Relaxed structures: Zr2S

In Zr2S, every Zr atom was replaced by Ti or Hf. Each began in the structure of Zr2S, and the atoms and the lattice relaxed within its symmetry.

Zr2S (P63/mmc), relaxed in LDA (VASP):
{"group": "P6_3/mmc", "cell": {"a": 3.382, "c": 11.749}, "sites": [["S", "2b", 0, 0, 0.25], ["Zr", "4f", "1/3", "2/3", 0.1038]]}

Zr2S (P63/mmc), relaxed in HSEsol (our DFT code):
{"group": "P6_3/mmc", "cell": {"a": 3.402, "c": 11.792}, "sites": [["S", "2b", 0, 0, 0.25], ["Zr", "4f", "1/3", "2/3", 0.1032]]}

Zr2S (P63/mmc), relaxed in AM05 (SIESTA):
{"group": "P6_3/mmc", "cell": {"a": 3.398, "c": 11.852}, "sites": [["S", "2b", 0, 0, 0.25], ["Zr", "4f", "1/3", "2/3", 0.1039]]}

Ti2S (P63/mmc), relaxed in HSEsol (our DFT code):
{"group": "P6_3/mmc", "cell": {"a": 3.149, "c": 10.707}, "sites": [["S", "2b", 0, 0, 0.25], ["Ti", "4f", "1/3", "2/3", 0.0992]]}

Ti2S (P63/mmc), relaxed in AM05 (SIESTA):
{"group": "P6_3/mmc", "cell": {"a": 3.157, "c": 10.828}, "sites": [["S", "2b", 0, 0, 0.25], ["Ti", "4f", "1/3", "2/3", 0.0998]]}

Hf2S (P63/mmc), relaxed in AM05 (SIESTA):
{"group": "P6_3/mmc", "cell": {"a": 3.341, "c": 11.688}, "sites": [["Hf", "4f", "1/3", "2/3", 0.1013], ["S", "2b", 0, 0, 0.25]]}

Ti2S (P63/mmc), held on the lattice of Zr2S, relaxed in r2SCAN (our DFT code):
{"group": "P6_3/mmc", "cell": {"a": 3.446, "c": 11.923}, "sites": [["S", "2b", 0, 0, 0.25], ["Ti", "4f", "1/3", "2/3", 0.1034]]}

Ti2S (P63/mmc), held on the lattice of Zr2S, relaxed in PBEsol (our DFT code):
{"group": "P6_3/mmc", "cell": {"a": 3.402, "c": 11.812}, "sites": [["S", "2b", 0, 0, 0.25], ["Ti", "4f", "1/3", "2/3", 0.1067]]}

Ti2S (P63/mmc), held on the lattice of Zr2S, relaxed in LDA (VASP):
{"group": "P6_3/mmc", "cell": {"a": 3.382, "c": 11.749}, "sites": [["S", "2b", 0, 0, 0.25], ["Ti", "4f", "1/3", "2/3", 0.1071]]}

Ti2S (P63/mmc), held on the lattice of Zr2S, relaxed in r2SCAN+SOC (our DFT code):
{"group": "P6_3/mmc", "cell": {"a": 3.446, "c": 11.922}, "sites": [["S", "2b", 0, 0, 0.25], ["Ti", "4f", "1/3", "2/3", 0.1034]]}

Ti2S (P63/mmc), held on the lattice of Zr2S, relaxed in HSE06 (our DFT code):
{"group": "P6_3/mmc", "cell": {"a": 3.428, "c": 11.869}, "sites": [["S", "2b", 0, 0, 0.25], ["Ti", "4f", "1/3", "2/3", 0.1002]]}

Ti2S (P63/mmc), held on the lattice of Zr2S, relaxed in HSEsol (our DFT code):
{"group": "P6_3/mmc", "cell": {"a": 3.402, "c": 11.791}, "sites": [["S", "2b", 0, 0, 0.25], ["Ti", "4f", "1/3", "2/3", 0.1019]]}

Ti2S (P63/mmc), held on the lattice of Zr2S, relaxed in AM05 (SIESTA):
{"group": "P6_3/mmc", "cell": {"a": 3.398, "c": 11.852}, "sites": [["S", "2b", 0, 0, 0.25], ["Ti", "4f", "1/3", "2/3", 0.1057]]}
